Relaxed structures: Al2CTe

Films of Al2CTe with (11-20) faces were cut to different thicknesses. Each has the bulk's composition, and bare surfaces. Indices refer to the conventional cell of the ordered crystal (R3m). The in-plane lattice was held at the bulk's, and all atoms relaxed.

The (11-20) surface of Al2CTe (R3m), 7.3 Å film, relaxed in PBEsol (GPAW):
16
Lattice="6.9826 -0.0022 0 -1.8802 5.9908 0 0 0 18.4382" pbc="T T F"
Te 3.681 2.357 5.935
Al 0.961 5.95 6.553
C -0.696 5.131 6.757
Al -0.75 3.266 7.132
Al 2.109 2.752 8.109
Al 0.572 0.096 8.349
C 0.261 2.13 8.346
Te 2.858 5.271 8.265
Al -0.368 3.091 10.089
C -0.679 5.126 10.092
Te 3.798 2.276 10.173
Al 1.169 5.748 10.33
Al 0.19 0.271 11.306
C 0.244 2.135 11.681
Al 1.901 2.954 11.886
Te 2.741 5.352 12.504
